Relaxed structures: Na4Ag4SeSTe2

In Na4Ag4SeSTe2, one Ag atom in 8 was replaced by Mn, Zn or Cd. All runs used one cell of 24 atoms, in which the atoms and the lattice relaxed.

Mn substituting for Ag in Na4Ag4SeSTe2 (I4mm), 1 in 8, spin-polarized, relaxed in PBEsol (VASP):
24
Lattice="-3.0618 3.0563 -7.3053 3.0563 -3.0618 -7.3053 -6.0932 -6.0932 -0.0047" pbc="T T T"
Se -2.957 -2.957 -12.65
S -0.13 -0.13 -12.596
Mn -1.471 -1.471 -11.171
Ag -4.579 -4.579 -11.035
Te -0.077 -2.985 -9.265
Te -2.985 -0.077 -9.265
Te -3.025 -6.13 -9.137
Te -6.13 -3.025 -9.137
Na -6.043 -6.043 -8.43
Na -3.106 -3.106 -8.333
Na -0.126 -2.974 -6.092
Na -2.974 -0.126 -6.092
Na -3.049 -6.052 -6.033
Na -6.052 -3.049 -6.033
Se -0.003 -0.003 -5.48
S -3.051 -3.051 -5.424
Ag -4.537 -7.592 -3.773
Ag -7.592 -4.537 -3.773
Ag -1.605 -4.536 -3.757
Ag -4.536 -1.605 -3.757
Ag -4.565 -4.565 -3.747
Ag -1.527 -1.527 -3.7
Na -3.012 -3.012 -1.095
Na -0.048 -0.048 -0.997

Zn substituting for Ag in Na4Ag4SeSTe2 (I4mm), 1 in 8, relaxed in PBEsol (VASP):
24
Lattice="-3.0886 3.0864 -7.2539 3.0864 -3.0886 -7.2539 -6.184 -6.184 -0.0019" pbc="T T T"
S -0.215 -0.215 -12.475
Se -3.048 -3.048 -12.426
Ag -4.709 -4.709 -11.053
Zn -1.57 -1.57 -11.057
Te -0.069 -3.043 -9.225
Te -3.043 -0.069 -9.225
Te -3.073 -6.172 -9.113
Te -6.172 -3.073 -9.113
Na -3.138 -3.138 -8.497
Na -6.139 -6.139 -8.444
Na -3.078 -5.968 -5.975
Na -5.968 -3.078 -5.975
Na -0.177 -3.054 -6.02
Na -3.054 -0.177 -6.02
S -3.064 -3.064 -5.635
Se -6.173 -6.173 -5.528
Ag -4.572 -7.697 -3.771
Ag -7.697 -4.572 -3.771
Ag -4.826 -4.826 -3.623
Ag -2.006 -4.209 -3.637
Ag -4.209 -2.006 -3.637
Ag -1.345 -1.345 -3.628
Na -6.179 -6.179 -0.882
Na -3.076 -3.076 -0.885

Cd substituting for Ag in Na4Ag4SeSTe2 (I4mm), 1 in 8, relaxed in PBEsol (VASP):
24
Lattice="-3.0661 3.0697 -7.3702 3.0697 -3.0661 -7.3702 -6.122 -6.122 0.0029" pbc="T T T"
S -6.066 -6.066 -12.808
Se -3.051 -3.051 -12.844
Cd -1.466 -1.466 -11.222
Ag -4.599 -4.599 -11.141
Te 0.012 -3.078 -9.261
Te -3.078 0.012 -9.261
Te -3.053 -6.129 -9.249
Te -6.129 -3.053 -9.249
Na -6.091 -6.091 -8.487
Na -3.092 -3.092 -8.391
Na -3.06 -6.122 -6.093
Na -6.122 -3.06 -6.093
Na -0.096 -3.011 -6.135
Na -3.011 -0.096 -6.135
Se -0.002 -0.002 -5.506
S -3.062 -3.062 -5.436
Ag -4.584 -7.622 -3.785
Ag -7.622 -4.584 -3.785
Ag -4.582 -4.582 -3.776
Ag -1.612 -4.561 -3.784
Ag -4.561 -1.612 -3.784
Ag -1.549 -1.549 -3.78
Na -3.079 -3.079 -1.105
Na -6.111 -6.111 -0.996
